Tetragonal Gd2FeRh5B2 from first principles

The starting structure is that of Sc2FeRh5B2 (P4/mbm), with Sc replaced by Gd.

Method
VASP relaxed the atoms and the lattice in PBE+U, with PBE PAW potentials (B, Fe_pv, Rh_pv, Gd), a 520 eV cutoff, Gaussian smearing of 0.1 eV, U = 6 eV on Gd f and 3×3×8 k-points along the computed cell's own vectors. The spins are collinear and spin–orbit coupling is left out, so no moment has an orbital part. An atom's moment is the part within a sphere round it, so the atoms' moments needn't add up to the cell's. In a test, such moments on V to Ni lay typically 0.2 to 0.4 μB from measured ordered moments. In a test, a search of spin orders like the one below ended with antiparallel spins for three in four known antiferromagnets, and with parallel ones for seven in eight ferromagnets.

Computing times, on virtual CPUs of a shared Intel Xeon server
Method | k-points | Work | Runs | Total CPU time
PBE+U (VASP) | 3×3×8 | 1 cell of 20 atoms, relaxed | 7 | 18 h
A total includes any relaxation, mostly from another method's geometry, and further runs for band edges, spin states, other properties or references, whose cells and meshes can differ.

The PBE+U formation energy is against the pure elements, each relaxed by the same method, and has no fitted corrections. In a test on known compounds, such values lay typically 0.05 eV per atom from measured enthalpies, and over 0.18 in one case of ten. It doesn't show whether the crystal is stable against other compounds.

Structure
The crystal is tetragonal (P4/mbm). Its 20-atom cell in fractional coordinates:
a, b, c = 9.54, 9.54, 3.204 Å; α, β, γ = 90°, 90°, 90°
B 0.6221 0.1221 0
B 0.1221 0.3779 0
B 0.8779 0.6221 0
B 0.3779 0.8779 0
Fe 0 0 0
Fe 0.5 0.5 0
Rh 0.0688 0.22 0.5
Rh 0.22 0.9312 0.5
Rh 0.78 0.0688 0.5
Rh 0.9312 0.78 0.5
Rh 0.4312 0.72 0.5
Rh 0.5688 0.28 0.5
Rh 0.72 0.5688 0.5
Rh 0.28 0.4312 0.5
Rh 0.5 0 0.5
Rh 0 0.5 0.5
Gd 0.8234 0.3234 0
Gd 0.3234 0.1766 0
Gd 0.6766 0.8234 0
Gd 0.1766 0.6766 0

Spin moments in μB, in the same order of atoms:
PBE+U: 0.00 0.00 0.00 0.00 −3.21 −3.21 −0.26 −0.26 −0.26 −0.26 −0.26 −0.26 −0.26 −0.26 −0.10 −0.10 6.92 6.92 6.92 6.92

Results
Net spin moment of the 20-atom cell: PBE+U gives 20.34 μB
Formation energy: PBE+U gives −0.570 eV/atom
Volume: PBE+U gives 14.58 Å³ per atom

In PBE+U the state given has antiparallel spins that don't cancel, and no gap or one of under 0.1 eV. Its spins started with sizes of 3 μB on Fe and 7 μB on Gd. The crystal was first relaxed from a start with the spin of Gd opposed to those of the 3d metals, and two other patterns of signs were then tried at that geometry. The lower lay 27 meV per atom of Fe or Gd below the first state, so it was relaxed in its turn and is the one given. The first had parallel spins, with a net moment of 36.19 μB for this cell. An order that wasn't tried may lie lower. The relaxation kept the symmetry of the atoms and their starting spins. Any distortions of under 0.02 Å were then averaged out.